Relaxed structures: K4AgAuP2

One point defect at a time was put into K4AgAuP2: P vacancy; Au interstitial. The perfect cell has 32 atoms. Its lattice was held, and the atoms relaxed.

K4AgAuP2 (C2/m), relaxed in SG4 (VASP):
{"group": "C2/m", "cell": {"a": 7.546, "b": 9.776, "c": 5.934, "beta": 90.45}, "sites": [["Ag", "2a", 0, 0, 0], ["Au", "2c", 0, 0, 0.5], ["K", "8j", 0.1423, 0.3282, 0.7472], ["P", "4i", 0.2486, 0.5, 0.2519]]}

K4AgAuP2 (C2/m), relaxed in r2SCAN+D3(BJ) (our DFT code):
{"group": "C2/m", "cell": {"a": 7.548, "b": 9.672, "c": 5.921, "beta": 90.58}, "sites": [["Ag", "2a", 0, 0, 0], ["Au", "2c", 0, 0, 0.5], ["K", "8j", 0.1416, 0.3288, 0.7469], ["P", "4i", 0.2457, 0.5, 0.2515]]}

A neutral P vacancy in K4AgAuP2 (C2/m), 32-atom cell, spin-polarized, relaxed in r2SCAN (our DFT code):
31
Lattice="-7.5511 0 -5.9887 7.658 0 -6.0003 0.0535 -9.7887 -5.9945" pbc="T T T"
K -2.615 -8.108 -13.474
K 1.175 -6.677 -13.506
P -1.769 -4.91 -13.491
Ag 3.899 -4.903 -11.989
K -4.799 -8.107 -10.535
K -0.979 -6.568 -10.486
K 6.596 -6.575 -10.457
P -5.627 -4.92 -10.464
P 1.977 -4.869 -10.47
K -1.009 -3.214 -10.451
K 2.806 -1.682 -10.541
K 2.847 -8.079 -10.358
Au -3.729 -4.925 -8.976
Au 3.875 -4.864 -8.982
Au -0.127 0 -8.878
K -2.518 -8.079 -7.527
K 1.143 -6.528 -7.506
P -1.822 -4.879 -7.496
K -6.462 -3.261 -7.5
K 1.122 -3.112 -7.511
K -2.668 -1.68 -7.48
K 5.087 -1.709 -7.532
P -5.613 0 -7.502
Ag 0.017 0 -6.173
Ag 3.845 -4.886 -5.995
Ag -7.507 0 -5.968
P 5.69 0 -4.619
K -1.032 -3.221 -4.492
P -1.859 0 -4.465
K 2.794 -1.709 -4.363
Au 0.079 0 -3.057

A neutral P vacancy in K4AgAuP2 (C2/m), 32-atom cell, spin-polarized, relaxed in PBEsol (our DFT code):
31
Lattice="-7.4781 0 -5.9368 7.5727 0 -5.9341 0.0473 -9.7392 -5.9355" pbc="T T T"
K 1.139 -6.629 -13.374
P -1.759 -4.878 -13.359
K -2.598 -8.055 -13.347
Ag 3.844 -4.888 -11.87
K -4.754 -8.052 -10.447
K -0.979 -6.538 -10.388
K 6.521 -6.543 -10.353
P -5.589 -4.893 -10.371
P 1.937 -4.847 -10.369
K -1.004 -3.196 -10.354
K 2.771 -1.687 -10.446
K 2.803 -8.028 -10.261
Au -3.702 -4.904 -8.894
Au 3.823 -4.835 -8.892
Au -0.093 0 -8.78
K -2.514 -8.028 -7.45
K 1.121 -6.505 -7.429
P -1.806 -4.862 -7.423
K -6.404 -3.234 -7.43
K 1.092 -3.11 -7.438
K -2.645 -1.684 -7.412
K 5.012 -1.711 -7.448
P -5.549 0 -7.431
Ag 0.007 0 -6.094
Ag 3.796 -4.851 -5.935
Ag -7.436 0 -5.919
K -1.027 -3.202 -4.453
P 5.648 0 -4.528
P -1.842 0 -4.433
K 2.756 -1.711 -4.325
Au 0.074 0 -3.017

A neutral P vacancy in K4AgAuP2 (C2/m), 32-atom cell, spin-polarized, relaxed in r2SCAN+D3(BJ) (our DFT code):
31
Lattice="-7.4937 0 -5.9138 7.6019 0 -5.9278 0.0541 -9.6715 -5.9208" pbc="T T T"
K -2.564 -8.025 -13.306
K 1.168 -6.596 -13.33
P -1.735 -4.844 -13.321
Ag 3.871 -4.838 -11.839
K -4.772 -8.016 -10.421
K 2.776 -1.656 -10.428
K -0.961 -6.501 -10.349
K 6.555 -6.499 -10.337
P -5.609 -4.868 -10.335
P 1.939 -4.804 -10.342
K -0.993 -3.172 -10.33
K 2.841 -7.972 -10.2
Au -3.703 -4.874 -8.863
Au 3.845 -4.798 -8.87
Au -0.04 0 -8.805
K -2.564 -7.992 -7.438
K 1.12 -6.461 -7.415
P -1.789 -4.828 -7.4
K -6.428 -3.211 -7.408
K 1.114 -3.075 -7.409
K 4.984 -1.679 -7.445
K -2.618 -1.646 -7.386
P -5.567 0 -7.412
Ag 0.144 0 -6.063
Ag 3.816 -4.834 -5.918
Ag -7.477 0 -5.907
P 5.614 0 -4.548
K -1.015 -3.17 -4.429
P -1.883 0 -4.445
K 2.787 -1.699 -4.28
Au 0.059 0 -3.037

A neutral Au interstitial in K4AgAuP2 (C2/m), 32-atom cell, relaxed in r2SCAN (our DFT code):
33
Lattice="-7.5511 0 -5.9887 7.658 0 -6.0003 0.0535 -9.7887 -5.9945" pbc="T T T"
Au 0.181 -9.774 -14.93
P 2.104 -9.737 -13.477
K -2.617 -8.159 -13.544
K 1.242 -6.611 -13.496
P -1.77 -5.036 -13.509
Ag 3.891 -4.917 -12.008
K 2.57 -1.956 -10.967
K -4.939 -7.913 -10.774
P -1.909 -9.737 -10.53
K 2.812 -8.159 -10.463
K -1.046 -6.611 -10.511
P 1.965 -5.036 -10.498
K 6.66 -6.513 -10.394
P -1.754 -0.001 -10.416
K -0.926 -3.293 -10.309
Au 0.014 -9.774 -9.077
Au 3.873 -4.999 -9.009
Au -3.731 -4.809 -9.003
Au 3.873 -0.221 -9.009
K -6.537 -3.293 -7.698
K 1.086 -6.513 -7.624
K -2.66 -1.632 -7.567
P -1.832 -4.784 -7.501
K 1.276 -3.145 -7.527
K -2.524 -7.913 -7.232
K 5.176 -1.956 -7.051
Ag 0.044 -9.764 -6.009
Ag 3.855 -4.917 -6.011
Ag 0.044 -0.092 -6.009
P 1.921 -4.784 -4.517
K -1.188 -3.145 -4.492
K 2.748 -1.632 -4.451
P 1.843 -0.001 -1.602

A neutral Au interstitial in K4AgAuP2 (C2/m), 32-atom cell, relaxed in PBEsol (our DFT code):
33
Lattice="-7.4781 0 -5.9368 7.5727 0 -5.9341 0.0473 -9.7392 -5.9355" pbc="T T T"
Au 0.156 -9.723 -14.79
K -2.6 -8.111 -13.412
K 1.217 -6.583 -13.355
P -1.756 -5.013 -13.377
P 2.062 -9.68 -13.339
Ag 3.838 -4.892 -11.886
K 2.515 -1.955 -10.845
K -4.901 -7.866 -10.667
P -1.891 -9.68 -10.431
K 2.771 -8.111 -10.359
K -1.046 -6.583 -10.416
P 1.927 -5.013 -10.394
K 6.581 -6.486 -10.286
P -1.762 -0.002 -10.325
K -0.927 -3.274 -10.204
Au 0.015 -9.723 -8.98
Au 3.824 -4.97 -8.917
Au -3.701 -4.787 -8.918
Au 3.824 -0.225 -8.917
K -6.475 -3.274 -7.633
K 1.068 -6.486 -7.547
K -2.641 -1.632 -7.493
P -1.814 -4.76 -7.426
K 1.261 -3.122 -7.44
K -2.501 -7.866 -7.17
K 5.133 -1.955 -6.988
Ag 0.038 -9.712 -5.95
Ag 3.811 -4.892 -5.948
Ag 0.038 -0.096 -5.95
P 1.89 -4.76 -4.474
K -1.185 -3.122 -4.459
K 2.717 -1.632 -4.407
P 1.838 -0.002 -1.574

A neutral Au interstitial in K4AgAuP2 (C2/m), 32-atom cell, relaxed in SG4 (VASP):
33
Lattice="-7.4982 0 -5.9356 7.5931 0 -5.9329 0.0475 -9.7762 -5.9343" pbc="T T T"
Au 0.166 -9.763 -14.789
K -2.609 -8.141 -13.41
K 1.221 -6.614 -13.352
P -1.768 -5.033 -13.376
P 2.069 -9.724 -13.339
Ag -3.677 -4.911 -11.882
Ag 3.849 -4.911 -11.884
K 2.527 -1.965 -10.843
K -4.916 -7.89 -10.67
P -1.897 -9.724 -10.426
K 2.78 -8.141 -10.355
K -1.05 -6.614 -10.414
P 1.939 -5.033 -10.39
K 6.603 -6.508 -10.282
P -1.757 -0.003 -10.318
K -0.924 -3.289 -10.203
Au 0.006 -9.763 -8.977
Au 3.835 -4.989 -8.915
Au -3.711 -4.805 -8.916
Au 3.835 -0.213 -8.915
K -6.497 -3.289 -7.629
K 1.067 -6.508 -7.548
K -2.647 -1.639 -7.492
P -1.826 -4.777 -7.427
K 1.262 -3.133 -7.438
K -2.506 -7.89 -7.163
K 5.142 -1.965 -6.987
Ag 0.038 -9.752 -5.949
Ag 0.038 -0.079 -5.949
P 1.902 -4.777 -4.47
K -1.186 -3.133 -4.459
K 2.723 -1.639 -4.405
P 1.833 -0.003 -1.579

A neutral Au interstitial in K4AgAuP2 (C2/m), 32-atom cell, relaxed in r2SCAN+D3(BJ) (our DFT code):
33
Lattice="-7.4937 0 -5.9138 7.6019 0 -5.9278 0.0541 -9.6715 -5.9208" pbc="T T T"
P -1.709 -9.666 -16.208
Au 0.185 -9.652 -14.751
K -2.607 -8.056 -13.375
P 2.102 -9.615 -13.297
K 1.221 -6.528 -13.336
P -1.731 -4.978 -13.339
Ag -3.667 -4.862 -11.85
Ag 3.864 -4.862 -11.862
K 2.554 -1.944 -10.863
K -4.885 -7.818 -10.632
P -1.905 -9.615 -10.415
K -1.023 -6.528 -10.376
P 1.929 -4.978 -10.372
K 2.805 -8.056 -10.336
K 6.618 -6.441 -10.281
K -0.907 -3.245 -10.184
Au 0.013 -9.652 -8.961
Au 3.846 -4.931 -8.899
Au -3.702 -4.752 -8.892
Au 3.846 -0.263 -8.899
K -6.497 -3.245 -7.6
P 1.907 -9.666 -7.503
K 1.074 -6.441 -7.517
K -2.646 -1.612 -7.472
P -1.793 -4.726 -7.405
K 1.263 -3.107 -7.442
K -2.519 -7.818 -7.152
K 5.138 -1.944 -6.936
Ag 0.045 -9.638 -5.935
Ag 0.045 -0.088 -5.935
P 1.883 -4.726 -4.465
K -1.174 -3.107 -4.428
K 2.736 -1.612 -4.398
